Relaxed structures: Fe3Co2Pd2

A uniaxial stress strained Fe3Co2Pd2 along [0001]. Positive strain is tensile. The atoms and the rest of the lattice relaxed, so that the only stress is the imposed one.

Fe3Co2Pd2 (R3m), -1.2% uniaxial strain along [0001], spin-polarized, relaxed in LDA (VASP):
{"group": "R3m", "cell": {"a": 2.586, "c": 42.342}, "sites": [["Co", "3a", 0, 0, 0.7121], ["Co", "3a", 0, 0, 0.8571], ["Fe", "3a", 0, 0, 0.0024], ["Fe", "3a", 0, 0, 0.1456], ["Fe", "3a", 0, 0, 0.5684], ["Pd", "3a", 0, 0, 0.2853], ["Pd", "3a", 0, 0, 0.4291]]}

Fe3Co2Pd2 (R3m), -2.4% uniaxial strain along [0001], spin-polarized, relaxed in LDA (VASP):
{"group": "R3m", "cell": {"a": 2.599, "c": 41.828}, "sites": [["Co", "3a", 0, 0, 0.1429], ["Co", "3a", 0, 0, 0.2879], ["Fe", "3a", 0, 0, 0.4317], ["Fe", "3a", 0, 0, 0.8543], ["Fe", "3a", 0, 0, 0.9976], ["Pd", "3a", 0, 0, 0.5709], ["Pd", "3a", 0, 0, 0.7147]]}

Fe3Co2Pd2 (R3m), -3.6% uniaxial strain along [0001], spin-polarized, relaxed in LDA (VASP):
{"group": "R3m", "cell": {"a": 2.613, "c": 41.314}, "sites": [["Co", "3a", 0, 0, 0.7121], ["Co", "3a", 0, 0, 0.8571], ["Fe", "3a", 0, 0, 0.0024], ["Fe", "3a", 0, 0, 0.1458], ["Fe", "3a", 0, 0, 0.5682], ["Pd", "3a", 0, 0, 0.2852], ["Pd", "3a", 0, 0, 0.4292]]}

Fe3Co2Pd2 (R3m), -3.6% uniaxial strain along [0001], other dimensions held, spin-polarized, relaxed in LDA (VASP):
{"group": "R3m", "cell": {"a": 2.576, "c": 41.314}, "sites": [["Co", "3a", 0, 0, 0.1428], ["Co", "3a", 0, 0, 0.2881], ["Fe", "3a", 0, 0, 0.4317], ["Fe", "3a", 0, 0, 0.8542], ["Fe", "3a", 0, 0, 0.9975], ["Pd", "3a", 0, 0, 0.571], ["Pd", "3a", 0, 0, 0.7146]]}
